Relaxed structures: Hf3Ta3BC5

In Hf3Ta3BC5, one C atom in 15 (site 1 of 5) was replaced by N or O. All runs used one cell of 36 atoms, in which the atoms and the lattice relaxed.

Hf3Ta3BC5 (P1), relaxed in PBEsol:
36
Lattice="-1.4719 3.2043 6.2596 -6.9915 4.806 0.0002 -6.9941 -4.8099 0.0011" pbc="T T T"
Ta -6.962 -1.604 0.016
Ta -13.954 -0.003 0.016
Ta -6.961 1.602 0.016
C -4.796 -1.604 0.563
C -11.788 -0.003 0.564
C -4.795 1.602 0.563
Ta -9.569 -0.003 1.067
Ta -2.576 1.602 1.066
Ta -9.568 3.203 1.066
C -7.352 -3.208 1.538
C -7.351 -0.003 1.537
C -7.35 3.203 1.537
Ta -5.175 -0.003 2.079
Ta -12.167 1.598 2.079
Ta -5.174 3.203 2.078
C -9.967 -1.606 2.56
C -2.974 -0.001 2.559
C -9.966 1.6 2.56
Hf -7.733 -1.605 3.125
Hf -7.732 1.6 3.124
Hf -7.731 4.806 3.124
C -5.521 1.601 3.596
C -12.514 3.202 3.597
C -5.52 4.806 3.596
Hf -10.302 -0.003 4.142
Hf -3.309 1.601 4.141
Hf -10.301 3.202 4.142
C -8.097 -0.003 4.743
C -8.096 3.203 4.742
C -8.096 6.408 4.742
Hf -5.9 -0.002 5.218
Hf -12.892 1.598 5.219
Hf -5.899 3.203 5.218
B -10.643 1.599 5.791
B -3.65 3.204 5.791
B -10.642 4.805 5.791

N substituting for C (site 1 of 5) in Hf3Ta3BC5 (P1), 1 in 15, relaxed in PBEsol:
36
Lattice="-1.474 3.2027 6.254 -6.9879 4.8046 0.003 -6.9882 -4.8051 0.0037" pbc="T T T"
Ta -6.957 -1.597 0.012
Ta -13.949 -0.007 0.018
Ta -6.958 1.605 0.021
C -4.787 -1.605 0.571
C -11.776 0.004 0.574
C -4.791 1.601 0.565
Ta -9.556 -0.01 1.058
Ta -2.566 1.601 1.068
Ta -9.557 3.215 1.057
C -7.339 -3.204 1.542
C -7.354 0.004 1.54
C -7.353 3.199 1.539
Ta -5.164 -0.003 2.076
Ta -12.201 1.599 2.077
Ta -5.164 3.205 2.078
C -9.961 -1.599 2.558
C -2.973 -0.004 2.559
N -9.958 1.601 2.577
Hf -7.732 -1.6 3.129
Hf -7.716 1.602 3.127
Hf -7.732 4.802 3.128
C -5.525 1.6 3.596
C -12.503 3.196 3.595
C -5.515 4.811 3.592
Hf -10.295 0.003 4.144
Hf -3.312 1.602 4.142
Hf -10.297 3.197 4.14
C -8.097 0.004 4.732
C -8.095 3.197 4.735
C -8.094 6.407 4.742
Hf -5.898 0 5.221
Hf -12.885 1.599 5.222
Hf -5.892 3.205 5.217
B -10.638 1.605 5.786
B -3.651 3.201 5.785
B -10.639 4.802 5.793

O substituting for C (site 1 of 5) in Hf3Ta3BC5 (P1), 1 in 15, relaxed in PBEsol:
36
Lattice="-1.4754 3.2069 6.2581 -6.9938 4.8143 0.0014 -6.9923 -4.8122 0.0046" pbc="T T T"
Ta -6.972 1.616 0.032
C -4.786 -1.613 0.582
C -11.779 0.012 0.583
C -4.797 1.602 0.562
Ta -9.54 -0.067 1.015
Ta -9.545 3.279 1.018
Ta -2.569 1.602 1.075
C -7.345 -3.21 1.546
C -7.364 0.009 1.543
C -7.367 3.201 1.541
Ta -5.155 -0.015 2.072
Ta -12.309 1.607 2.067
Ta -5.154 3.228 2.072
C -9.965 -1.599 2.553
C -2.976 -0.004 2.566
O -9.951 1.609 2.623
Hf -7.75 -1.591 3.138
Hf -7.668 1.603 3.143
Hf -7.752 4.8 3.136
C -5.528 1.604 3.598
C -12.509 3.192 3.588
C -5.517 4.83 3.585
Hf -3.32 1.606 4.142
Hf -10.299 -0.02 4.171
Hf -10.306 3.225 4.165
C -8.102 0.01 4.723
C -8.101 3.194 4.729
C -8.099 6.422 4.748
Hf -5.898 -0.002 5.247
Hf -12.895 1.594 5.214
Hf -5.893 3.217 5.224
B -10.647 1.608 5.78
B -3.655 3.207 5.783
B -10.647 4.81 5.808
Ta -8.436 1.613 6.25
Ta -8.446 8.001 6.257
